Relaxed structures: Ti4W4C5

In Ti4W4C5, one C atom in 10 (site 2 of 3) was replaced by B, O or P. All runs used one cell of 26 atoms, in which the atoms and the lattice relaxed.

Ti4W4C5 (R3m), relaxed in vdW-DF2 (VASP):
{"group": "R3m", "cell": {"a": 6.153, "c": 15.044}, "sites": [["C", "3a", 0, 0, 0.5043], ["C", "3a", 0, 0, 0.9988], ["C", "9b", 0.167, 0.3341, 0.8338], ["Ti", "3a", 0, 0, 0.2474], ["Ti", "9b", 0.1706, 0.3412, 0.5817], ["W", "3a", 0, 0, 0.7494], ["W", "9b", 0, 0.5, 0.7512]]}

Ti4W4C5 (R3m), relaxed in r2SCAN+D3(BJ) (our DFT code):
{"group": "R3m", "cell": {"a": 6.003, "c": 14.689}, "sites": [["C", "3a", 0, 0, 0.5037], ["C", "3a", 0, 0, 0.9988], ["C", "9b", 0.1669, 0.3339, 0.8336], ["Ti", "3a", 0, 0, 0.2474], ["Ti", "9b", 0.1703, 0.3407, 0.5818], ["W", "3a", 0, 0, 0.7499], ["W", "9b", 0.0009, 0.5005, 0.7514]]}

B substituting for C (site 2 of 3) in Ti4W4C5 (R3m), 1 in 10, relaxed in r2SCAN (our DFT code):
{"group": "R3m", "cell": {"a": 6.047, "c": 29.546}, "sites": [["B", "3a", 0, 0, 0.2519], ["C", "3a", 0, 0, 0.4992], ["C", "3a", 0, 0, 0.7518], ["C", "3a", 0, 0, 0.9998], ["C", "9b", 0, 0.5, 0.75], ["C", "9b", 0.0006, 0.5003, 0.25], ["Ti", "3a", 0, 0, 0.1234], ["Ti", "3a", 0, 0, 0.6234], ["Ti", "9b", 0.0076, 0.5038, 0.1238], ["Ti", "9b", 0.013, 0.5065, 0.6248], ["W", "3a", 0, 0, 0.3748], ["W", "3a", 0, 0, 0.8751], ["W", "9b", 0.1675, 0.3351, 0.7094], ["W", "9b", 0.1691, 0.3381, 0.2089]]}

B substituting for C (site 2 of 3) in Ti4W4C5 (R3m), 1 in 10, relaxed in PBEsol (our DFT code):
{"group": "R3m", "cell": {"a": 6.016, "c": 29.377}, "sites": [["B", "3a", 0, 0, 0.748], ["C", "3a", 0, 0, 0.0003], ["C", "3a", 0, 0, 0.2483], ["C", "3a", 0, 0, 0.501], ["C", "9b", 0.0006, 0.5003, 0.25], ["C", "9b", 0.1668, 0.3335, 0.0833], ["Ti", "3a", 0, 0, 0.3766], ["Ti", "3a", 0, 0, 0.8766], ["Ti", "9b", 0.1704, 0.3408, 0.2096], ["Ti", "9b", 0.1732, 0.3464, 0.7086], ["W", "3a", 0, 0, 0.1248], ["W", "3a", 0, 0, 0.6252], ["W", "9b", 0.0021, 0.501, 0.6238], ["W", "9b", 0.0054, 0.5027, 0.1244]]}

B substituting for C (site 2 of 3) in Ti4W4C5 (R3m), 1 in 10, relaxed in vdW-DF2 (VASP):
{"group": "R3m", "cell": {"a": 6.173, "c": 30.106}, "sites": [["B", "3a", 0, 0, 0.2522], ["C", "3a", 0, 0, 0.4992], ["C", "3a", 0, 0, 0.7522], ["C", "3a", 0, 0, 0.9997], ["C", "9b", 0.0002, 0.5001, 0.7501], ["C", "9b", 0.0008, 0.5004, 0.2502], ["Ti", "3a", 0, 0, 0.1235], ["Ti", "3a", 0, 0, 0.6235], ["Ti", "9b", 0.0078, 0.5039, 0.1239], ["Ti", "9b", 0.0128, 0.5064, 0.6247], ["W", "3a", 0, 0, 0.3742], ["W", "3a", 0, 0, 0.8746], ["W", "9b", 0.1668, 0.3335, 0.7092], ["W", "9b", 0.1681, 0.3361, 0.2089]]}

B substituting for C (site 2 of 3) in Ti4W4C5 (R3m), 1 in 10, relaxed in r2SCAN+D3(BJ) (our DFT code):
{"group": "R3m", "cell": {"a": 6.023, "c": 29.41}, "sites": [["B", "3a", 0, 0, 0.7479], ["C", "3a", 0, 0, 0.0003], ["C", "3a", 0, 0, 0.2481], ["C", "3a", 0, 0, 0.5008], ["C", "9b", 0, 0.5, 0.25], ["C", "9b", 0.167, 0.334, 0.0833], ["Ti", "3a", 0, 0, 0.3764], ["Ti", "3a", 0, 0, 0.8764], ["Ti", "9b", 0.1703, 0.3407, 0.2094], ["Ti", "9b", 0.173, 0.346, 0.7085], ["W", "3a", 0, 0, 0.1252], ["W", "3a", 0, 0, 0.6255], ["W", "9b", 0.0011, 0.5006, 0.624], ["W", "9b", 0.0042, 0.5021, 0.1245]]}

B substituting for C (site 2 of 3) in Ti4W4C5 (R3m), 1 in 10, relaxed in HSE06 (our DFT code):
{"group": "R3m", "cell": {"a": 6.016, "c": 29.446}, "sites": [["B", "3a", 0, 0, 0.2522], ["C", "3a", 0, 0, 0.499], ["C", "3a", 0, 0, 0.7521], ["C", "3a", 0, 0, 0.9995], ["C", "9b", 0.0001, 0.5, 0.7501], ["C", "9b", 0.0007, 0.5004, 0.2502], ["Ti", "3a", 0, 0, 0.1229], ["Ti", "3a", 0, 0, 0.623], ["Ti", "9b", 0.0083, 0.5041, 0.1237], ["Ti", "9b", 0.0137, 0.5068, 0.6247], ["W", "3a", 0, 0, 0.3749], ["W", "3a", 0, 0, 0.8751], ["W", "9b", 0.1677, 0.3354, 0.7094], ["W", "9b", 0.1693, 0.3385, 0.2089]]}

O substituting for C (site 2 of 3) in Ti4W4C5 (R3m), 1 in 10, relaxed in r2SCAN (our DFT code):
{"group": "R3m", "cell": {"a": 6.0, "c": 29.656}, "sites": [["C", "3a", 0, 0, 0.0005], ["C", "3a", 0, 0, 0.248], ["C", "3a", 0, 0, 0.5008], ["C", "9b", 0.1668, 0.3336, 0.5833], ["C", "9b", 0.1668, 0.3337, 0.0835], ["O", "3a", 0, 0, 0.7465], ["Ti", "3a", 0, 0, 0.3769], ["Ti", "3a", 0, 0, 0.876], ["Ti", "9b", 0.1706, 0.3412, 0.7075], ["Ti", "9b", 0.1708, 0.3416, 0.2095], ["W", "3a", 0, 0, 0.1246], ["W", "3a", 0, 0, 0.6251], ["W", "9b", 0.0007, 0.5004, 0.6241], ["W", "9b", 0.0035, 0.5017, 0.126]]}

O substituting for C (site 2 of 3) in Ti4W4C5 (R3m), 1 in 10, relaxed in PBEsol (our DFT code):
{"group": "R3m", "cell": {"a": 5.975, "c": 29.421}, "sites": [["C", "3a", 0, 0, 0.0006], ["C", "3a", 0, 0, 0.2481], ["C", "3a", 0, 0, 0.5008], ["C", "9b", 0.0003, 0.5002, 0.7501], ["C", "9b", 0.0004, 0.5002, 0.2498], ["O", "3a", 0, 0, 0.747], ["Ti", "3a", 0, 0, 0.3766], ["Ti", "3a", 0, 0, 0.8758], ["Ti", "9b", 0.1706, 0.3412, 0.708], ["Ti", "9b", 0.1706, 0.3412, 0.2094], ["W", "3a", 0, 0, 0.1247], ["W", "3a", 0, 0, 0.6251], ["W", "9b", 0.0014, 0.5007, 0.624], ["W", "9b", 0.004, 0.502, 0.1257]]}

O substituting for C (site 2 of 3) in Ti4W4C5 (R3m), 1 in 10, relaxed in vdW-DF2 (VASP):
{"group": "R3m", "cell": {"a": 6.129, "c": 30.277}, "sites": [["C", "3a", 0, 0, 0.4993], ["C", "3a", 0, 0, 0.7525], ["C", "3a", 0, 0, 0.9997], ["C", "9b", 0.0006, 0.5003, 0.7502], ["C", "9b", 0.0008, 0.5004, 0.2498], ["O", "3a", 0, 0, 0.2547], ["Ti", "3a", 0, 0, 0.1241], ["Ti", "3a", 0, 0, 0.6228], ["Ti", "9b", 0.0082, 0.5041, 0.6262], ["Ti", "9b", 0.0087, 0.5043, 0.1238], ["W", "3a", 0, 0, 0.3745], ["W", "3a", 0, 0, 0.8752], ["W", "9b", 0.001, 0.5005, 0.3758], ["W", "9b", 0.1676, 0.3352, 0.2067]]}

O substituting for C (site 2 of 3) in Ti4W4C5 (R3m), 1 in 10, relaxed in r2SCAN+D3(BJ) (our DFT code):
{"group": "R3m", "cell": {"a": 5.977, "c": 29.52}, "sites": [["C", "3a", 0, 0, 0.4992], ["C", "3a", 0, 0, 0.7521], ["C", "3a", 0, 0, 0.9995], ["C", "9b", 0.0002, 0.5001, 0.7501], ["C", "9b", 0.0004, 0.5002, 0.2498], ["O", "3a", 0, 0, 0.2535], ["Ti", "3a", 0, 0, 0.1242], ["Ti", "3a", 0, 0, 0.6233], ["Ti", "9b", 0.0073, 0.5036, 0.6258], ["Ti", "9b", 0.008, 0.504, 0.124], ["W", "3a", 0, 0, 0.3747], ["W", "3a", 0, 0, 0.8752], ["W", "9b", 0.1668, 0.3336, 0.7091], ["W", "9b", 0.1681, 0.3362, 0.2072]]}

O substituting for C (site 2 of 3) in Ti4W4C5 (R3m), 1 in 10, relaxed in HSE06 (our DFT code):
{"group": "R3m", "cell": {"a": 5.971, "c": 29.554}, "sites": [["C", "3a", 0, 0, 0.4988], ["C", "3a", 0, 0, 0.7521], ["C", "3a", 0, 0, 0.9993], ["C", "9b", 0.0005, 0.5002, 0.2501], ["C", "9b", 0.1667, 0.3335, 0.0836], ["O", "3a", 0, 0, 0.2531], ["Ti", "3a", 0, 0, 0.1235], ["Ti", "3a", 0, 0, 0.6227], ["Ti", "9b", 0.0086, 0.5043, 0.6258], ["Ti", "9b", 0.0088, 0.5044, 0.1237], ["W", "3a", 0, 0, 0.3748], ["W", "3a", 0, 0, 0.8757], ["W", "9b", 0.1674, 0.3348, 0.7093], ["W", "9b", 0.1687, 0.3374, 0.2074]]}

P substituting for C (site 2 of 3) in Ti4W4C5 (R3m), 1 in 10, relaxed in r2SCAN (our DFT code):
{"group": "R3m", "cell": {"a": 6.14, "c": 29.552}, "sites": [["C", "3a", 0, 0, 0.2483], ["C", "3a", 0, 0, 0.5026], ["C", "3a", 0, 0, 0.9982], ["C", "9b", 0.0002, 0.5001, 0.2502], ["C", "9b", 0.0015, 0.5007, 0.7504], ["P", "3a", 0, 0, 0.7465], ["Ti", "3a", 0, 0, 0.3765], ["Ti", "3a", 0, 0, 0.8768], ["Ti", "9b", 0.1709, 0.3417, 0.2104], ["Ti", "9b", 0.1813, 0.3627, 0.7074], ["W", "3a", 0, 0, 0.125], ["W", "3a", 0, 0, 0.6245], ["W", "9b", 0.0008, 0.5004, 0.6233], ["W", "9b", 0.0194, 0.5097, 0.1256]]}

P substituting for C (site 2 of 3) in Ti4W4C5 (R3m), 1 in 10, relaxed in PBEsol (our DFT code):
{"group": "R3m", "cell": {"a": 6.109, "c": 29.376}, "sites": [["C", "3a", 0, 0, 0.0019], ["C", "3a", 0, 0, 0.4971], ["C", "3a", 0, 0, 0.7517], ["C", "9b", 0.1671, 0.3342, 0.0832], ["C", "9b", 0.1675, 0.3349, 0.583], ["P", "3a", 0, 0, 0.2538], ["Ti", "3a", 0, 0, 0.1232], ["Ti", "3a", 0, 0, 0.6235], ["Ti", "9b", 0.0082, 0.5041, 0.1228], ["Ti", "9b", 0.0298, 0.5149, 0.626], ["W", "3a", 0, 0, 0.3755], ["W", "3a", 0, 0, 0.8751], ["W", "9b", 0.1672, 0.3345, 0.7101], ["W", "9b", 0.1765, 0.353, 0.2077]]}

P substituting for C (site 2 of 3) in Ti4W4C5 (R3m), 1 in 10, relaxed in vdW-DF2 (VASP):
{"group": "R3m", "cell": {"a": 6.272, "c": 30.141}, "sites": [["C", "3a", 0, 0, 0.002], ["C", "3a", 0, 0, 0.4973], ["C", "3a", 0, 0, 0.7523], ["C", "9b", 0.0002, 0.5001, 0.7499], ["C", "9b", 0.1672, 0.3344, 0.5831], ["P", "3a", 0, 0, 0.2541], ["Ti", "3a", 0, 0, 0.1234], ["Ti", "3a", 0, 0, 0.6238], ["Ti", "9b", 0.0087, 0.5043, 0.1229], ["Ti", "9b", 0.0306, 0.5153, 0.6261], ["W", "3a", 0, 0, 0.3752], ["W", "3a", 0, 0, 0.8744], ["W", "9b", 0.0013, 0.5007, 0.3765], ["W", "9b", 0.1758, 0.3515, 0.2074]]}

P substituting for C (site 2 of 3) in Ti4W4C5 (R3m), 1 in 10, relaxed in r2SCAN+D3(BJ) (our DFT code):
{"group": "R3m", "cell": {"a": 6.114, "c": 29.42}, "sites": [["C", "3a", 0, 0, 0.2481], ["C", "3a", 0, 0, 0.5026], ["C", "3a", 0, 0, 0.9981], ["C", "9b", 0.0002, 0.5001, 0.2502], ["C", "9b", 0.0014, 0.5007, 0.7504], ["P", "3a", 0, 0, 0.7462], ["Ti", "3a", 0, 0, 0.3763], ["Ti", "3a", 0, 0, 0.8765], ["Ti", "9b", 0.1707, 0.3414, 0.2103], ["Ti", "9b", 0.1812, 0.3625, 0.7073], ["W", "3a", 0, 0, 0.1254], ["W", "3a", 0, 0, 0.6247], ["W", "9b", 0.0182, 0.5091, 0.1257], ["W", "9b", 0.1667, 0.3334, 0.9568]]}

P substituting for C (site 2 of 3) in Ti4W4C5 (R3m), 1 in 10, relaxed in HSE06 (our DFT code):
{"group": "R3m", "cell": {"a": 6.11, "c": 29.442}, "sites": [["C", "3a", 0, 0, 0.0015], ["C", "3a", 0, 0, 0.4973], ["C", "3a", 0, 0, 0.7519], ["C", "9b", 0.1668, 0.3337, 0.0834], ["C", "9b", 0.1674, 0.3349, 0.5832], ["P", "3a", 0, 0, 0.2537], ["Ti", "3a", 0, 0, 0.1228], ["Ti", "3a", 0, 0, 0.623], ["Ti", "9b", 0.0091, 0.5045, 0.1228], ["Ti", "9b", 0.03, 0.515, 0.6258], ["W", "3a", 0, 0, 0.3757], ["W", "3a", 0, 0, 0.8751], ["W", "9b", 0.1674, 0.3348, 0.71], ["W", "9b", 0.1763, 0.3526, 0.2078]]}
